Relaxed structures: Ti2SiGe3

In Ti2SiGe3, one Si atom in 6 was replaced by Al, Ga or Sn. All runs used one cell of 36 atoms, in which the atoms and the lattice relaxed.

Ti2SiGe3 (C222), relaxed in HSE06:
{"group": "C222", "cell": {"a": 4.963, "b": 8.506, "c": 8.644}, "sites": [["Ge", "4h", 0, 0.3334, 0.5], ["Ge", "8l", 0.2441, 0.0827, 0.754], ["Si", "4g", 0, 0.1704, 0], ["Ti", "2b", 0, 0.5, 0], ["Ti", "2d", 0, 0, 0.5], ["Ti", "4k", 0.25, 0.25, 0.2463]]}

Ti2SiGe3 (C222), relaxed in HSE12:
{"group": "C222", "cell": {"a": 4.954, "b": 8.494, "c": 8.611}, "sites": [["Ge", "4h", 0, 0.3333, 0.5], ["Ge", "8l", 0.2441, 0.0825, 0.7539], ["Si", "4g", 0, 0.1709, 0], ["Ti", "2b", 0, 0.5, 0], ["Ti", "2d", 0, 0, 0.5], ["Ti", "4k", 0.25, 0.25, 0.2463]]}

Al substituting for Si in Ti2SiGe3 (C222), 1 in 6, relaxed in r2SCAN:
36
Lattice="0 -8.5286 0 -7.4698 -4.2643 0.0073 0.0086 0 -8.7278" pbc="T T T"
Si -7.415 -11.327 -8.701
Ti -2.442 -8.507 -8.72
Si -2.479 -5.703 -8.723
Ge -3.758 -9.236 -6.574
Ge -6.178 -7.851 -6.593
Ge -1.205 -7.807 -6.57
Ti -3.732 -6.388 -6.574
Ge -6.258 -4.986 -6.568
Ge -1.278 -4.982 -6.576
Ge -3.723 -3.531 -6.598
Ti -1.236 -2.141 -6.59
Ti -6.256 -10.675 -6.494
Ti -7.459 -12.781 -4.35
Ge -4.976 -11.369 -4.359
Ge -2.475 -9.932 -4.392
Ti -4.976 -8.525 -4.359
Ge -7.462 -7.113 -4.367
Ge -2.489 -7.113 -4.351
Ge -4.976 -5.675 -4.359
Ti -2.492 -4.252 -4.368
Ge -0.007 -5.667 -4.334
Ge -1.276 -3.543 -2.155
Ti -3.696 -2.146 -2.224
Ge -6.228 -12.059 -2.12
Ge -6.193 -9.236 -2.144
Ge -3.773 -7.851 -2.125
Ti -6.219 -6.388 -2.144
Ti -1.246 -6.406 -2.135
Ge -3.693 -4.986 -2.15
Ge -1.203 -0.718 -2.15
Al -4.98 -9.983 0.005
Si -4.98 -7.1 0.005
Ti -4.98 -4.342 0.005
Ti -0.039 -4.243 -0.005
Si -2.536 -2.798 -0.017
Si -0.003 -1.439 -0.003

Al substituting for Si in Ti2SiGe3 (C222), 1 in 6, relaxed in PBEsol:
36
Lattice="0 -8.4462 0 -7.4176 -4.2231 0.0065 0.0076 0 -8.7061" pbc="T T T"
Si -7.372 -11.219 -8.68
Ti -2.425 -8.424 -8.699
Si -2.461 -5.65 -8.701
Ge -3.728 -9.14 -6.555
Ge -6.142 -7.778 -6.573
Ti -3.707 -6.326 -6.556
Ge -6.21 -4.932 -6.551
Ge -1.264 -4.928 -6.556
Ge -3.699 -3.504 -6.577
Ti -1.227 -2.121 -6.572
Ti -6.211 -10.572 -6.482
Ge -1.203 -7.74 -6.55
Ge -2.459 -9.845 -4.379
Ge -7.41 -7.036 -4.356
Ti -2.474 -4.212 -4.356
Ti -7.408 -12.659 -4.341
Ge -4.941 -11.252 -4.349
Ti -4.941 -8.443 -4.349
Ge -2.473 -7.036 -4.341
Ge -4.941 -5.629 -4.349
Ge -0.006 -5.622 -4.325
Ge -1.262 -3.517 -2.154
Ti -3.671 -2.126 -2.215
Ge -6.184 -11.951 -2.12
Ge -6.155 -9.14 -2.142
Ge -3.74 -7.778 -2.125
Ti -6.176 -6.326 -2.141
Ti -1.238 -6.344 -2.132
Ge -3.672 -4.932 -2.147
Ge -1.201 -0.705 -2.148
Al -4.945 -9.887 0.004
Si -4.945 -7.024 0.004
Ti -4.945 -4.298 0.004
Ti -0.04 -4.201 -0.004
Si -2.51 -2.773 -0.017
Si -0.004 -1.427 -0.003

Al substituting for Si in Ti2SiGe3 (C222), 1 in 6, relaxed in HSE06:
36
Lattice="0 -8.5164 0 -7.4638 -4.2582 0.0063 0.0074 0 -8.6685" pbc="T T T"
Ti -2.443 -8.493 -8.662
Si -2.478 -5.717 -8.664
Si -7.415 -11.289 -8.641
Ge -3.721 -3.539 -6.552
Ti -6.253 -10.662 -6.453
Ge -3.755 -9.213 -6.527
Ge -6.178 -7.85 -6.546
Ge -1.206 -7.81 -6.525
Ti -3.731 -6.379 -6.534
Ge -6.253 -4.966 -6.523
Ge -1.277 -4.962 -6.53
Ti -1.235 -2.139 -6.548
Ge -2.473 -9.928 -4.36
Ti -7.454 -12.761 -4.323
Ge -4.972 -11.337 -4.33
Ti -4.972 -8.512 -4.33
Ge -7.458 -7.092 -4.337
Ge -2.486 -7.092 -4.323
Ge -4.972 -5.678 -4.33
Ge -0.007 -5.67 -4.306
Ti -2.49 -4.244 -4.337
Ti -3.692 -2.145 -2.207
Ge -6.224 -12.055 -2.108
Ge -6.19 -9.213 -2.133
Ge -3.766 -7.85 -2.114
Ti -6.213 -6.379 -2.126
Ti -1.246 -6.397 -2.118
Ge -3.691 -4.966 -2.137
Ge -1.275 -3.552 -2.141
Ge -1.204 -0.704 -2.136
Al -4.976 -9.985 0.004
Si -4.976 -7.072 0.004
Ti -4.976 -4.34 0.004
Ti -0.037 -4.235 -0.005
Si -2.529 -2.772 -0.019
Si -0.003 -1.459 -0.002

Al substituting for Si in Ti2SiGe3 (C222), 1 in 6, relaxed in HSE12:
36
Lattice="0 -8.5023 0 -7.4481 -4.2512 0.0056 0.0067 0 -8.6414" pbc="T T T"
Si -7.401 -11.267 -8.615
Ti -2.439 -8.479 -8.634
Si -2.474 -5.71 -8.637
Ge -3.747 -9.197 -6.506
Ge -6.166 -7.839 -6.526
Ge -1.204 -7.799 -6.505
Ti -3.724 -6.369 -6.514
Ge -6.24 -4.956 -6.503
Ge -1.275 -4.953 -6.51
Ge -3.713 -3.534 -6.531
Ti -1.233 -2.135 -6.528
Ti -6.24 -10.645 -6.433
Ti -7.439 -12.739 -4.31
Ge -4.962 -11.317 -4.317
Ti -4.962 -8.498 -4.317
Ge -7.443 -7.079 -4.324
Ge -2.481 -7.079 -4.31
Ge -4.962 -5.669 -4.317
Ge -0.008 -5.661 -4.293
Ti -2.485 -4.237 -4.324
Ge -2.468 -1.41 -4.346
Ti -3.684 -2.142 -2.201
Ge -6.211 -12.036 -2.103
Ge -6.177 -9.197 -2.128
Ge -3.758 -7.839 -2.108
Ti -6.201 -6.369 -2.12
Ti -1.243 -6.387 -2.112
Ge -3.684 -4.956 -2.131
Ge -1.273 -3.548 -2.135
Ge -1.201 -0.702 -2.13
Al -4.965 -9.972 0.004
Si -4.965 -7.059 0.004
Ti -4.965 -4.334 0.004
Ti -0.037 -4.227 -0.005
Si -2.523 -2.764 -0.019
Si -0.003 -1.459 -0.002

Ga substituting for Si in Ti2SiGe3 (C222), 1 in 6, relaxed in r2SCAN:
36
Lattice="0 -8.5346 0 -7.4741 -4.2673 0.0051 0.0059 0 -8.7192" pbc="T T T"
Si -7.447 -11.354 -8.699
Ti -2.45 -8.517 -8.713
Si -2.483 -5.704 -8.716
Ge -3.754 -9.24 -6.564
Ge -6.185 -7.847 -6.587
Ge -1.211 -7.812 -6.563
Ti -3.734 -6.395 -6.57
Ge -6.26 -4.986 -6.566
Ge -1.277 -4.983 -6.569
Ge -3.718 -3.539 -6.585
Ti -1.239 -2.138 -6.58
Ti -6.253 -10.679 -6.508
Ti -7.466 -12.792 -4.352
Ge -4.98 -11.377 -4.356
Ge -2.48 -9.942 -4.378
Ti -4.98 -8.534 -4.356
Ge -7.466 -7.119 -4.365
Ge -4.98 -5.681 -4.356
Ti -2.494 -4.257 -4.36
Ge -2.493 -7.119 -4.348
Ge -0.006 -5.675 -4.339
Ge -1.275 -3.545 -2.154
Ti -3.706 -2.144 -2.205
Ge -6.241 -12.074 -2.127
Ge -6.206 -9.24 -2.149
Ge -3.775 -7.847 -2.126
Ti -6.225 -6.395 -2.142
Ti -1.247 -6.405 -2.138
Ge -3.7 -4.986 -2.146
Ge -1.208 -0.716 -2.148
Ga -4.983 -10.007 0.003
Si -4.983 -7.083 0.003
Ti -4.983 -4.331 0.003
Ti -0.036 -4.25 -0.005
Si -2.513 -2.819 -0.013
Si -0.002 -1.436 -0.001

Ga substituting for Si in Ti2SiGe3 (C222), 1 in 6, relaxed in PBEsol:
36
Lattice="0 -8.4492 0 -7.4203 -4.2246 0.0043 0.0051 0 -8.6982" pbc="T T T"
Si -7.396 -11.237 -8.68
Ti -2.435 -8.432 -8.692
Si -2.466 -5.651 -8.695
Ge -6.147 -7.771 -6.566
Ti -3.708 -6.332 -6.553
Ge -1.264 -4.927 -6.551
Ge -3.694 -3.511 -6.565
Ti -1.23 -2.116 -6.562
Ti -6.207 -10.572 -6.496
Ge -3.724 -9.142 -6.547
Ge -1.207 -7.742 -6.545
Ge -6.211 -4.931 -6.549
Ge -2.463 -9.852 -4.367
Ge -7.413 -7.04 -4.353
Ti -7.413 -12.665 -4.343
Ge -4.944 -11.256 -4.346
Ti -4.944 -8.448 -4.346
Ge -2.476 -7.04 -4.339
Ge -4.944 -5.632 -4.346
Ge -0.005 -5.627 -4.33
Ti -2.475 -4.216 -4.35
Ge -1.262 -3.517 -2.151
Ti -3.682 -2.123 -2.197
Ge -6.195 -11.96 -2.127
Ge -6.164 -9.142 -2.146
Ge -3.742 -7.771 -2.126
Ti -6.18 -6.332 -2.139
Ti -1.238 -6.341 -2.135
Ge -3.678 -4.931 -2.144
Ge -1.205 -0.703 -2.146
Ga -4.947 -9.902 0.003
Si -4.947 -7.013 0.003
Ti -4.947 -4.282 0.003
Ti -0.034 -4.207 -0.004
Si -2.492 -2.787 -0.012
Si -0.002 -1.426 -0.002

Ga substituting for Si in Ti2SiGe3 (C222), 1 in 6, relaxed in HSE06:
36
Lattice="0 -8.522 0 -7.4686 -4.261 0.0044 0.0052 0 -8.6612" pbc="T T T"
Ti -2.45 -8.502 -8.655
Si -7.442 -11.311 -8.64
Ti -6.252 -10.666 -6.464
Ge -3.749 -9.215 -6.517
Ge -6.184 -7.847 -6.54
Ge -1.21 -7.815 -6.52
Ti -3.733 -6.386 -6.531
Ge -6.255 -4.966 -6.522
Ge -1.277 -4.963 -6.525
Ge -3.717 -3.547 -6.541
Ti -1.238 -2.135 -6.539
Ti -7.461 -12.771 -4.324
Ge -4.977 -11.346 -4.328
Ti -4.977 -8.52 -4.328
Ge -7.462 -7.097 -4.335
Ge -2.491 -7.097 -4.32
Ge -4.977 -5.684 -4.328
Ge -0.007 -5.678 -4.311
Ti -2.492 -4.249 -4.331
Ge -2.477 -1.417 -4.348
Ti -3.701 -2.144 -2.192
Ge -6.236 -12.069 -2.114
Ge -6.204 -9.215 -2.138
Ge -3.769 -7.847 -2.115
Ti -6.22 -6.386 -2.125
Ti -1.246 -6.396 -2.121
Ge -3.698 -4.966 -2.134
Ge -1.274 -3.554 -2.14
Ge -1.207 -0.702 -2.135
Ga -4.979 -10.003 0.003
Si -4.979 -7.061 0.003
Si -2.488 -5.72 0.002
Ti -4.979 -4.329 0.003
Ti -0.035 -4.241 -0.005
Si -2.511 -2.789 -0.015
Si -0.002 -1.459 -0.001

Ga substituting for Si in Ti2SiGe3 (C222), 1 in 6, relaxed in HSE12:
36
Lattice="0 -8.5079 0 -7.4523 -4.254 0.0039 0.0046 0 -8.6345" pbc="T T T"
Si -7.425 -11.288 -8.614
Ti -2.445 -8.488 -8.628
Ge -3.742 -9.199 -6.497
Ge -6.171 -7.836 -6.52
Ge -1.208 -7.804 -6.5
Ti -3.726 -6.376 -6.511
Ge -6.242 -4.957 -6.502
Ge -1.275 -4.953 -6.505
Ge -3.709 -3.542 -6.521
Ti -1.236 -2.132 -6.519
Ti -6.239 -10.649 -6.444
Ti -7.445 -12.749 -4.312
Ge -4.966 -11.326 -4.315
Ti -4.966 -8.506 -4.315
Ge -7.446 -7.085 -4.322
Ge -2.486 -7.085 -4.307
Ge -4.966 -5.675 -4.315
Ge -0.008 -5.668 -4.298
Ti -2.487 -4.241 -4.318
Ge -2.472 -1.415 -4.335
Ti -3.693 -2.141 -2.186
Ge -6.223 -12.05 -2.108
Ge -6.19 -9.199 -2.132
Ge -3.76 -7.836 -2.109
Ti -6.206 -6.376 -2.118
Ti -1.244 -6.386 -2.114
Ge -3.69 -4.957 -2.127
Ge -1.272 -3.55 -2.133
Ge -1.205 -0.699 -2.128
Ga -4.968 -9.989 0.003
Si -4.968 -7.048 0.003
Si -2.482 -5.713 0.002
Ti -4.968 -4.323 0.003
Ti -0.034 -4.234 -0.005
Si -2.507 -2.78 -0.015
Si -0.002 -1.459 -0.001

Sn substituting for Si in Ti2SiGe3 (C222), 1 in 6, relaxed in r2SCAN:
36
Lattice="0 -8.5741 0 -7.5099 -4.287 0.0019 0.0023 0 -8.7495" pbc="T T T"
Ti -2.457 -8.553 -8.737
Si -0.042 -7.184 -8.728
Ge -6.225 -7.875 -6.602
Ge -1.224 -7.844 -6.568
Ti -3.755 -6.422 -6.59
Ge -6.291 -5.018 -6.588
Ge -1.289 -5.007 -6.596
Ge -3.733 -3.564 -6.604
Ti -1.245 -2.149 -6.601
Ti -6.316 -10.755 -6.505
Ge -3.693 -9.247 -6.509
Ti -7.502 -12.849 -4.369
Ge -5.005 -11.423 -4.373
Ti -5.005 -8.569 -4.373
Ge -7.496 -7.143 -4.391
Ge -2.515 -7.143 -4.356
Ge -5.005 -5.704 -4.373
Ge -0.037 -5.719 -4.371
Ti -2.509 -4.275 -4.378
Ge -2.464 -1.432 -4.378
Ge -6.318 -9.247 -2.238
Ti -6.256 -6.422 -2.157
Ge -3.719 -5.018 -2.158
Ge -1.277 -3.557 -2.18
Ti -3.695 -2.181 -2.242
Ge -1.213 -0.72 -2.152
Ge -6.278 -12.138 -2.143
Ge -3.786 -7.875 -2.144
Ti -1.256 -6.436 -2.148
Sn -5.007 -10.013 0.001
Si -5.007 -7.065 0.001
Si -2.503 -5.719 0
Ti -5.007 -4.354 0.001
Ti -0.044 -4.266 -0.012
Si -2.459 -2.897 -0.02
Si 0 -1.432 0.001

Sn substituting for Si in Ti2SiGe3 (C222), 1 in 6, relaxed in PBEsol:
36
Lattice="0 -8.4864 0 -7.4584 -4.2432 0.0022 0.0026 0 -8.7253" pbc="T T T"
Ti -2.441 -8.467 -8.712
Si -0.043 -7.098 -8.705
Ge -6.185 -7.801 -6.582
Ti -3.73 -6.356 -6.57
Ge -6.244 -4.959 -6.568
Ge -1.276 -4.947 -6.577
Ge -3.71 -3.533 -6.582
Ti -1.237 -2.127 -6.58
Ti -6.269 -10.644 -6.491
Ge -3.668 -9.148 -6.491
Ge -1.216 -7.772 -6.548
Ti -7.452 -12.721 -4.356
Ge -4.971 -11.3 -4.361
Ti -4.971 -8.482 -4.361
Ge -7.444 -7.065 -4.377
Ge -4.971 -5.654 -4.361
Ge -0.036 -5.669 -4.362
Ti -2.489 -4.234 -4.366
Ge -2.448 -1.426 -4.363
Ge -2.498 -7.065 -4.345
Ge -6.274 -9.148 -2.232
Ti -6.212 -6.356 -2.153
Ge -3.698 -4.959 -2.154
Ge -1.267 -3.529 -2.176
Ti -3.673 -2.158 -2.232
Ge -6.232 -12.019 -2.14
Ge -3.757 -7.801 -2.141
Ti -1.246 -6.37 -2.145
Ge -1.208 -0.703 -2.147
Sn -4.972 -9.91 0.001
Si -4.972 -6.987 0.001
Si -2.486 -5.671 0
Ti -4.972 -4.305 0.001
Ti -0.043 -4.224 -0.013
Si -2.441 -2.855 -0.019
Si 0 -1.428 0

Sn substituting for Si in Ti2SiGe3 (C222), 1 in 6, relaxed in HSE06:
36
Lattice="0 -8.5561 0 -7.499 -4.2781 0.002 0.0024 0 -8.6917" pbc="T T T"
Ti -2.455 -8.536 -8.678
Si -0.043 -7.144 -8.67
Si 0.003 -1.45 -8.691
Ge -6.219 -7.87 -6.556
Ge -1.285 -4.984 -6.552
Ge -3.727 -3.568 -6.559
Ti -1.244 -2.144 -6.558
Ti -6.309 -10.735 -6.463
Ge -3.688 -9.218 -6.466
Ge -1.222 -7.841 -6.525
Ti -3.751 -6.408 -6.549
Ge -6.28 -4.997 -6.544
Ge -7.485 -7.118 -4.36
Ti -7.491 -12.82 -4.341
Ge -4.998 -11.386 -4.344
Ti -4.998 -8.55 -4.344
Ge -2.511 -7.118 -4.329
Ge -4.998 -5.703 -4.344
Ge -0.037 -5.717 -4.343
Ti -2.505 -4.264 -4.348
Ge -2.461 -1.438 -4.347
Ge -6.308 -9.218 -2.223
Ge -1.275 -3.563 -2.166
Ti -3.688 -2.179 -2.225
Ge -6.269 -12.124 -2.13
Ge -3.777 -7.87 -2.133
Ti -6.245 -6.408 -2.14
Ti -1.253 -6.422 -2.133
Ge -3.716 -4.997 -2.145
Ge -1.212 -0.706 -2.139
Sn -4.999 -9.998 0.001
Si -4.999 -7.044 0.001
Si -2.5 -5.728 0
Ti -4.999 -4.346 0.001
Ti -0.043 -4.258 -0.013
Si -2.454 -2.866 -0.021

Sn substituting for Si in Ti2SiGe3 (C222), 1 in 6, relaxed in HSE12:
36
Lattice="0 -8.5431 0 -7.4854 -4.2716 0.002 0.0023 0 -8.6599" pbc="T T T"
Si 0.003 -1.452 -8.659
Ti -2.451 -8.524 -8.646
Si -0.044 -7.129 -8.639
Ge -6.209 -7.859 -6.531
Ge -1.22 -7.832 -6.502
Ti -3.745 -6.399 -6.526
Ge -6.268 -4.987 -6.52
Ge -1.283 -4.974 -6.527
Ge -3.72 -3.565 -6.536
Ti -1.242 -2.141 -6.533
Ti -6.298 -10.719 -6.439
Ge -3.682 -9.203 -6.443
Ti -7.477 -12.8 -4.325
Ge -4.989 -11.367 -4.329
Ti -4.989 -8.537 -4.329
Ge -7.472 -7.105 -4.344
Ge -2.506 -7.105 -4.313
Ge -4.989 -5.695 -4.329
Ge -0.036 -5.709 -4.327
Ti -2.501 -4.257 -4.332
Ge -2.456 -1.437 -4.332
Ge -6.296 -9.203 -2.215
Ge -1.273 -3.56 -2.158
Ti -3.681 -2.175 -2.218
Ge -6.258 -12.108 -2.122
Ge -3.77 -7.859 -2.126
Ti -6.234 -6.399 -2.132
Ti -1.251 -6.412 -2.126
Ge -3.71 -4.987 -2.137
Ge -1.21 -0.702 -2.132
Sn -4.99 -9.984 0.001
Si -4.99 -7.034 0.001
Si -2.496 -5.724 0
Ti -4.99 -4.339 0.001
Ti -0.042 -4.252 -0.013
Si -2.449 -2.858 -0.021
